Relaxed structures: GaAlAs2

One point defect at a time was put into GaAlAs2: Al vacancy (site 2 of 3); As vacancy (site 5 of 6); Ga vacancy (site 1 of 3). The perfect cell has 48 atoms. Its lattice was held, and the atoms relaxed.

A neutral Al vacancy (site 2 of 3) in GaAlAs2 (P3m1), 48-atom cell, spin-polarized, relaxed in r2SCAN:
{"group": "P3m1", "cell": {"a": 7.999, "c": 19.772}, "sites": [["Al", "1c", "2/3", "1/3", 0.1674], ["Al", "1c", "2/3", "1/3", 0.4997], ["Al", "3d", 0.0011, 0.5006, 0.3343], ["Al", "3d", 0.167, 0.334, 0.4976], ["Al", "3d", 0.1673, 0.3345, 0.1688], ["As", "1a", 0, 0, 0.2074], ["As", "1a", 0, 0, 0.541], ["As", "1a", 0, 0, 0.8753], ["As", "1c", "2/3", "1/3", 0.0422], ["As", "1c", "2/3", "1/3", 0.3753], ["As", "1c", "2/3", "1/3", 0.7087], ["As", "3d", 0.0002, 0.5001, 0.5414], ["As", "3d", 0.0003, 0.5002, 0.8755], ["As", "3d", 0.1626, 0.3252, 0.3738], ["As", "3d", 0.1663, 0.3325, 0.0428], ["As", "3d", 0.1666, 0.3332, 0.7083], ["As", "3d", 0.5004, 0.0008, 0.2093], ["Ga", "1a", 0, 0, 0.6651], ["Ga", "1a", 0, 0, 0.9999], ["Ga", "1c", "2/3", "1/3", 0.8333], ["Ga", "3d", 0.0002, 0.5001, 0.0003], ["Ga", "3d", 0.1667, 0.3333, 0.8327], ["Ga", "3d", 0.5001, 0.0002, 0.6656]]}

A neutral Al vacancy (site 2 of 3) in GaAlAs2 (P3m1), 48-atom cell, spin-polarized, relaxed in PBEsol:
{"group": "P3m1", "cell": {"a": 7.991, "c": 19.745}, "sites": [["Al", "1c", "2/3", "1/3", 0.1694], ["Al", "1c", "2/3", "1/3", 0.4984], ["Al", "3d", 0.0038, 0.5019, 0.3343], ["Al", "3d", 0.1617, 0.3233, 0.1704], ["Al", "3d", 0.1665, 0.3329, 0.4958], ["As", "1a", 0, 0, 0.2205], ["As", "1a", 0, 0, 0.5409], ["As", "1a", 0, 0, 0.8748], ["As", "1c", "2/3", "1/3", 0.0432], ["As", "1c", "2/3", "1/3", 0.3741], ["As", "1c", "2/3", "1/3", 0.7081], ["As", "3d", 0.0004, 0.5002, 0.8758], ["As", "3d", 0.0008, 0.5004, 0.5402], ["As", "3d", 0.0017, 0.5009, 0.2088], ["As", "3d", 0.1561, 0.3122, 0.3716], ["As", "3d", 0.1657, 0.3315, 0.0435], ["As", "3d", 0.1668, 0.3336, 0.7079], ["Ga", "1a", 0, 0, 0.6648], ["Ga", "1a", 0, 0, 0.9996], ["Ga", "1c", "2/3", "1/3", 0.8331], ["Ga", "3d", 0.0004, 0.5002, 0.0012], ["Ga", "3d", 0.1669, 0.3338, 0.8325], ["Ga", "3d", 0.5, 0, 0.6646]]}

A neutral As vacancy (site 5 of 6) in GaAlAs2 (P3m1), 48-atom cell, spin-polarized, relaxed in r2SCAN:
{"group": "P3m1", "cell": {"a": 7.999, "c": 19.772}, "sites": [["Al", "1a", 0, 0, 0.3119], ["Al", "1c", "2/3", "1/3", 0.1674], ["Al", "1c", "2/3", "1/3", 0.4998], ["Al", "3d", 0.1608, 0.3217, 0.1728], ["Al", "3d", 0.1646, 0.3292, 0.4966], ["Al", "3d", 0.5, 0, 0.3337], ["As", "1a", 0, 0, 0.5416], ["As", "1a", 0, 0, 0.8752], ["As", "1c", "2/3", "1/3", 0.0431], ["As", "1c", "2/3", "1/3", 0.3757], ["As", "1c", "2/3", "1/3", 0.7079], ["As", "3d", 0.0005, 0.5002, 0.877], ["As", "3d", 0.0022, 0.5011, 0.5394], ["As", "3d", 0.1618, 0.3236, 0.3703], ["As", "3d", 0.1646, 0.3292, 0.0464], ["As", "3d", 0.1671, 0.3341, 0.7084], ["As", "3d", 0.5008, 0.0016, 0.2096], ["Ga", "1a", 0, 0, 0.6666], ["Ga", "1a", 0, 0, 0.9998], ["Ga", "1c", "2/3", "1/3", 0.8342], ["Ga", "3d", 0.0008, 0.5004, 0.665], ["Ga", "3d", 0.0014, 0.5007, 0.0029], ["Ga", "3d", 0.1673, 0.3346, 0.8338]]}

A neutral As vacancy (site 5 of 6) in GaAlAs2 (P3m1), 48-atom cell, spin-polarized, relaxed in PBEsol:
{"group": "P3m1", "cell": {"a": 7.991, "c": 19.745}, "sites": [["Al", "1a", 0, 0, 0.3068], ["Al", "1c", "2/3", "1/3", 0.1677], ["Al", "1c", "2/3", "1/3", 0.4998], ["Al", "3d", 0.0004, 0.5002, 0.3339], ["Al", "3d", 0.1585, 0.3171, 0.1741], ["Al", "3d", 0.164, 0.328, 0.4958], ["As", "1a", 0, 0, 0.5421], ["As", "1a", 0, 0, 0.8749], ["As", "1c", "2/3", "1/3", 0.0432], ["As", "1c", "2/3", "1/3", 0.3757], ["As", "1c", "2/3", "1/3", 0.7077], ["As", "3d", 0.0006, 0.5003, 0.8776], ["As", "3d", 0.0029, 0.5015, 0.539], ["As", "3d", 0.16, 0.3201, 0.3692], ["As", "3d", 0.164, 0.328, 0.0472], ["As", "3d", 0.1673, 0.3345, 0.7085], ["As", "3d", 0.5006, 0.0011, 0.2097], ["Ga", "1a", 0, 0, 0.6671], ["Ga", "1a", 0, 0, 0.9995], ["Ga", "1c", "2/3", "1/3", 0.8346], ["Ga", "3d", 0.0009, 0.5005, 0.6648], ["Ga", "3d", 0.0019, 0.5009, 0.0038], ["Ga", "3d", 0.1676, 0.3351, 0.8339]]}

A neutral Ga vacancy (site 1 of 3) in GaAlAs2 (P3m1), 48-atom cell, spin-polarized, relaxed in r2SCAN:
{"group": "P3m1", "cell": {"a": 7.999, "c": 19.772}, "sites": [["Al", "1a", 0, 0, 0.3324], ["Al", "1c", "2/3", "1/3", 0.1661], ["Al", "1c", "2/3", "1/3", 0.5002], ["Al", "3d", 0.1666, 0.3332, 0.1638], ["Al", "3d", 0.1668, 0.3335, 0.4998], ["Al", "3d", 0.5, 0.0001, 0.3324], ["As", "1a", 0, 0, 0.208], ["As", "1a", 0, 0, 0.5418], ["As", "1a", 0, 0, 0.8777], ["As", "1c", "2/3", "1/3", 0.0414], ["As", "1c", "2/3", "1/3", 0.3752], ["As", "1c", "2/3", "1/3", 0.7091], ["As", "3d", 0.0002, 0.5001, 0.5422], ["As", "3d", 0.0005, 0.5002, 0.2077], ["As", "3d", 0.1592, 0.3184, 0.0391], ["As", "3d", 0.1662, 0.3323, 0.7095], ["As", "3d", 0.1667, 0.3334, 0.3751], ["As", "3d", 0.5002, 0.0003, 0.8762], ["Ga", "1a", 0, 0, 0.6663], ["Ga", "1c", "2/3", "1/3", 0.834], ["Ga", "3d", 0.0038, 0.5019, 0.0013], ["Ga", "3d", 0.1664, 0.3328, 0.8352], ["Ga", "3d", 0.5, 0, 0.667]]}

A neutral Ga vacancy (site 1 of 3) in GaAlAs2 (P3m1), 48-atom cell, spin-polarized, relaxed in PBEsol:
{"group": "P3m1", "cell": {"a": 7.991, "c": 19.745}, "sites": [["Al", "1a", 0, 0, 0.3322], ["Al", "1c", "2/3", "1/3", 0.165], ["Al", "1c", "2/3", "1/3", 0.5001], ["Al", "3d", 0.0001, 0.5, 0.3315], ["Al", "3d", 0.1661, 0.3323, 0.1622], ["Al", "3d", 0.167, 0.334, 0.4997], ["As", "1a", 0, 0, 0.2076], ["As", "1a", 0, 0, 0.5415], ["As", "1a", 0, 0, 0.8893], ["As", "1c", "2/3", "1/3", 0.0402], ["As", "1c", "2/3", "1/3", 0.3746], ["As", "1c", "2/3", "1/3", 0.7102], ["As", "3d", 0.0002, 0.5001, 0.5426], ["As", "3d", 0.0011, 0.5006, 0.2064], ["As", "3d", 0.002, 0.501, 0.876], ["As", "3d", 0.1538, 0.3077, 0.0371], ["As", "3d", 0.1657, 0.3314, 0.7102], ["As", "3d", 0.1669, 0.3338, 0.3747], ["Ga", "1a", 0, 0, 0.666], ["Ga", "1c", "2/3", "1/3", 0.8357], ["Ga", "3d", 0.0001, 0.5, 0.6678], ["Ga", "3d", 0.0063, 0.5032, 0.0016], ["Ga", "3d", 0.1612, 0.3223, 0.8362]]}
